Relaxed structures: La2PdNiGa4

A uniaxial stress strained La2PdNiGa4 along [010]. Positive strain is tensile. Indices refer to the conventional cell of the ordered crystal (Amm2). The atoms and the rest of the lattice relaxed, so that the only stress is the imposed one.

La2PdNiGa4 (Amm2), -1% uniaxial strain along [010], relaxed in PBEsol (VASP):
{"group": "Amm2", "cell": {"a": 4.236, "b": 4.19, "c": 17.893}, "sites": [["Ga", "2a", 0, 0, 0.4937], ["Ga", "2b", 0.5, 0, 0.2931], ["Ga", "2b", 0.5, 0, 0.716], ["Ga", "2b", 0.5, 0, 0.9936], ["La", "2a", 0, 0, 0.1429], ["La", "2a", 0, 0, 0.8584], ["Ni", "2b", 0.5, 0, 0.4262], ["Pd", "2b", 0.5, 0, 0.5761]]}

La2PdNiGa4 (Amm2), -0.5% uniaxial strain along [010], relaxed in PBEsol (VASP):
{"group": "Amm2", "cell": {"a": 4.229, "b": 4.211, "c": 17.875}, "sites": [["Ga", "2a", 0, 0, 0.4936], ["Ga", "2b", 0.5, 0, 0.2931], ["Ga", "2b", 0.5, 0, 0.716], ["Ga", "2b", 0.5, 0, 0.9937], ["La", "2a", 0, 0, 0.1428], ["La", "2a", 0, 0, 0.8585], ["Ni", "2b", 0.5, 0, 0.4263], ["Pd", "2b", 0.5, 0, 0.576]]}

La2PdNiGa4 (Amm2), +0.5% uniaxial strain along [010], relaxed in PBEsol (VASP):
{"group": "Amm2", "cell": {"a": 4.215, "b": 4.253, "c": 17.842}, "sites": [["Ga", "2a", 0, 0, 0.5066], ["Ga", "2b", 0.5, 0, 0.0061], ["Ga", "2b", 0.5, 0, 0.2841], ["Ga", "2b", 0.5, 0, 0.7068], ["La", "2a", 0, 0, 0.1413], ["La", "2a", 0, 0, 0.8575], ["Ni", "2b", 0.5, 0, 0.5735], ["Pd", "2b", 0.5, 0, 0.4241]]}

La2PdNiGa4 (Amm2), +1% uniaxial strain along [010], relaxed in PBEsol (VASP):
{"group": "Amm2", "cell": {"a": 4.208, "b": 4.274, "c": 17.825}, "sites": [["Ga", "2a", 0, 0, 0.5066], ["Ga", "2b", 0.5, 0, 0.006], ["Ga", "2b", 0.5, 0, 0.2841], ["Ga", "2b", 0.5, 0, 0.7068], ["La", "2a", 0, 0, 0.1412], ["La", "2a", 0, 0, 0.8577], ["Ni", "2b", 0.5, 0, 0.5735], ["Pd", "2b", 0.5, 0, 0.4242]]}

La2PdNiGa4 (Amm2), +1% uniaxial strain along [010], other dimensions held, relaxed in PBEsol (VASP):
{"group": "Amm2", "cell": {"a": 4.222, "b": 4.274, "c": 17.858}, "sites": [["Ga", "2a", 0, 0, 0.5066], ["Ga", "2b", 0.5, 0, 0.006], ["Ga", "2b", 0.5, 0, 0.2842], ["Ga", "2b", 0.5, 0, 0.7067], ["La", "2a", 0, 0, 0.1412], ["La", "2a", 0, 0, 0.8577], ["Ni", "2b", 0.5, 0, 0.5734], ["Pd", "2b", 0.5, 0, 0.4242]]}
